Relaxed structures: CsMnTe2

In CsMnTe2, one Mn atom in 8 was replaced by Mg, Cd or Pb. All runs used one cell of 32 atoms, in which the atoms and the lattice relaxed.

Mg substituting for Mn in CsMnTe2 (P-1), 1 in 8, spin-polarized, relaxed in r2SCAN:
32
Lattice="7.9264 0.008 0.001 -1.9833 3.7816 9.9105 1.9862 -10.9035 9.9242" pbc="T T T"
Te 1.981 -1.625 1.71
Te 5.946 -1.62 1.722
Mn 3.958 -2.157 3.501
Mn 7.933 -2.137 3.51
Te 1.982 -3.657 4.628
Te 5.949 -3.642 4.617
Te 3.964 0.031 5.226
Te -0.002 0.056 5.223
Mn 1.975 -1.441 6.353
Mn 5.953 -1.434 6.362
Te 3.96 -1.927 8.148
Cs 5.965 -5.351 8.173
Te 0.006 -1.939 8.16
Cs 1.994 1.929 8.205
Cs 5.93 1.944 8.204
Cs 1.978 -5.383 8.263
Te 4.08 -5.151 11.526
Te 7.816 -5.138 11.536
Cs 5.941 -9.048 11.641
Cs 1.981 -1.769 11.59
Cs 5.944 -1.711 11.566
Cs 1.987 -9.024 11.696
Mn 5.947 -5.716 13.415
Mg 1.987 -5.564 13.466
Te 4.058 -7.206 14.695
Te 7.839 -7.203 14.69
Te 5.946 -3.514 15.188
Te 1.979 -3.432 15.305
Mn -0.024 -5.016 16.355
Mn 3.989 -5.011 16.36
Te 1.979 -5.541 18.132
Te 5.95 -5.424 18.208

Mg substituting for Mn in CsMnTe2 (P-1), 1 in 8, spin-polarized, relaxed in PBEsol:
32
Lattice="7.6331 0.0097 0.0029 -1.9066 3.6198 9.7034 1.9122 -10.4429 9.7196" pbc="T T T"
Te 1.909 -1.58 1.79
Te 5.725 -1.57 1.801
Mn 3.812 -2.044 3.607
Mn 7.638 -2.023 3.615
Te 1.909 -3.593 4.615
Te 5.729 -3.581 4.599
Te 3.818 0.14 5.056
Te -0.001 0.158 5.064
Mn 1.907 -1.393 6.063
Mn 5.731 -1.389 6.071
Te 0.008 -1.829 7.888
Te 3.813 -1.824 7.883
Cs 5.75 -5.163 8.03
Cs 1.92 1.785 8.128
Cs 5.716 1.798 8.122
Cs 1.911 -5.197 8.162
Cs 5.718 -8.618 11.319
Te 3.988 -4.959 11.315
Te 7.473 -4.949 11.324
Cs 1.909 -1.648 11.302
Cs 5.726 -1.556 11.258
Cs 1.912 -8.631 11.375
Mg 1.915 -5.337 13.213
Mn 5.729 -5.462 13.283
Te 3.922 -6.996 14.456
Te 7.539 -6.992 14.452
Te 5.727 -3.271 14.806
Te 1.904 -3.187 14.961
Mn -0.04 -4.803 15.908
Mn 3.861 -4.798 15.914
Te 1.906 -5.295 17.666
Te 5.732 -5.208 17.767

Cd substituting for Mn in CsMnTe2 (P-1), 1 in 8, spin-polarized, relaxed in r2SCAN:
32
Lattice="7.999 0.0087 -0.0002 -2.0026 3.7937 9.9034 2.0018 -10.8695 9.8912" pbc="T T T"
Te 1.997 -1.61 1.711
Te 6 -1.601 1.727
Mn 3.99 -2.143 3.491
Mn 8.007 -2.119 3.506
Te 2 -3.636 4.619
Te 6.001 -3.616 4.599
Te 3.999 0.04 5.232
Te -0.003 0.069 5.229
Mn 1.991 -1.424 6.355
Mn 6.008 -1.416 6.364
Cs 6.023 -5.327 8.104
Te 3.994 -1.92 8.139
Te 0.007 -1.933 8.154
Cs 2.011 1.944 8.212
Cs 5.981 1.965 8.203
Cs 1.994 -5.373 8.264
Te 4.175 -5.131 11.496
Te 7.826 -5.115 11.508
Cs 5.997 -1.657 11.545
Cs 5.988 -8.997 11.582
Cs 1.998 -1.791 11.607
Cs 2.003 -8.994 11.653
Mn 5.999 -5.651 13.415
Cd 2.003 -5.588 13.371
Te 4.135 -7.174 14.632
Te 7.866 -7.171 14.625
Te 5.998 -3.455 15.164
Te 1.992 -3.416 15.297
Mn -0.046 -4.964 16.33
Mn 4.04 -4.96 16.334
Te 1.994 -5.517 18.056
Te 6.003 -5.395 18.184

Cd substituting for Mn in CsMnTe2 (P-1), 1 in 8, spin-polarized, relaxed in PBEsol:
32
Lattice="7.6862 0.0068 0.0029 -1.9212 3.6254 9.7041 1.9294 -10.4159 9.7049" pbc="T T T"
Te 1.922 -1.575 1.787
Te 5.766 -1.557 1.802
Mn 3.837 -2.039 3.596
Mn 7.693 -2.016 3.611
Te 1.924 -3.579 4.614
Te 5.766 -3.564 4.588
Te 3.846 0.14 5.065
Te 0 0.16 5.074
Mn 1.921 -1.384 6.074
Mn 5.771 -1.382 6.083
Te 0.011 -1.829 7.893
Te 3.838 -1.825 7.889
Cs 5.795 -5.15 7.976
Cs 1.932 1.794 8.134
Cs 5.754 1.812 8.117
Cs 1.93 -5.199 8.188
Cs 5.767 -1.503 11.247
Cs 5.76 -8.591 11.299
Te 4.099 -4.946 11.318
Te 7.443 -4.936 11.324
Cs 1.922 -1.667 11.323
Cs 1.932 -8.621 11.351
Cd 1.93 -5.354 13.145
Mn 5.771 -5.408 13.332
Te 3.979 -6.973 14.416
Te 7.567 -6.969 14.41
Te 5.771 -3.221 14.807
Te 1.917 -3.172 14.946
Mn -0.049 -4.764 15.897
Mn 3.899 -4.761 15.898
Te 1.922 -5.274 17.626
Te 5.772 -5.186 17.761

Pb substituting for Mn in CsMnTe2 (P-1), 1 in 8, spin-polarized, relaxed in r2SCAN:
32
Lattice="8.034 0.0111 -0.0056 -2.017 3.797 9.876 2.0008 -11.0891 9.9389" pbc="T T T"
Te 2.009 -1.64 1.729
Te 6.018 -1.627 1.725
Mn 4.016 -2.193 3.505
Mn 8.034 -2.15 3.524
Te 2.011 -3.677 4.644
Te 6.03 -3.661 4.625
Te -0.008 0.042 5.258
Te 4.014 -0.007 5.254
Mn 1.992 -1.464 6.372
Mn 6.035 -1.46 6.377
Cs 6.03 -5.397 8.005
Te 4.006 -1.975 8.149
Cs 1.99 -5.45 8.235
Te 0.007 -2.012 8.171
Cs 2.015 1.928 8.22
Cs 6 1.945 8.204
Te 4.332 -5.188 11.445
Te 7.688 -5.167 11.452
Cs 6.015 -1.642 11.54
Cs 6.002 -9.237 11.609
Cs 1.996 -1.824 11.607
Cs 2.011 -9.383 11.704
Pb 1.992 -5.854 13.3
Mn 6.012 -5.794 13.463
Te 4.254 -7.405 14.697
Te 7.775 -7.401 14.689
Te 1.981 -3.609 15.228
Te 6.015 -3.61 15.179
Mn -0.072 -5.135 16.368
Mn 4.064 -5.139 16.372
Te 1.985 -5.751 18.074
Te 6.03 -5.56 18.224

Pb substituting for Mn in CsMnTe2 (P-1), 1 in 8, spin-polarized, relaxed in PBEsol:
32
Lattice="7.7831 0.0102 -0.0011 -1.9488 3.6403 9.6842 1.9441 -10.5288 9.7088" pbc="T T T"
Te 1.949 -1.596 1.795
Te 5.833 -1.573 1.799
Mn 3.89 -2.071 3.593
Mn 7.787 -2.036 3.611
Te 1.947 -3.592 4.621
Te 5.842 -3.578 4.589
Te -0.005 0.15 5.085
Te 3.891 0.108 5.073
Mn 1.938 -1.389 6.083
Mn 5.844 -1.386 6.088
Cs 5.855 -5.182 7.91
Te 0.008 -1.859 7.892
Te 3.883 -1.845 7.882
Cs 1.953 1.794 8.149
Cs 5.822 1.806 8.129
Cs 1.942 -5.23 8.16
Cs 5.831 -1.477 11.228
Cs 1.958 -8.869 11.332
Cs 5.823 -8.692 11.288
Te 4.249 -4.943 11.255
Te 7.416 -4.932 11.26
Cs 1.937 -1.649 11.291
Pb 1.941 -5.547 13.057
Mn 5.833 -5.463 13.335
Te 4.14 -7.096 14.463
Te 7.53 -7.091 14.458
Te 5.836 -3.278 14.789
Te 1.925 -3.265 14.883
Mn -0.086 -4.827 15.905
Mn 3.966 -4.827 15.905
Te 1.934 -5.378 17.591
Te 5.84 -5.239 17.769
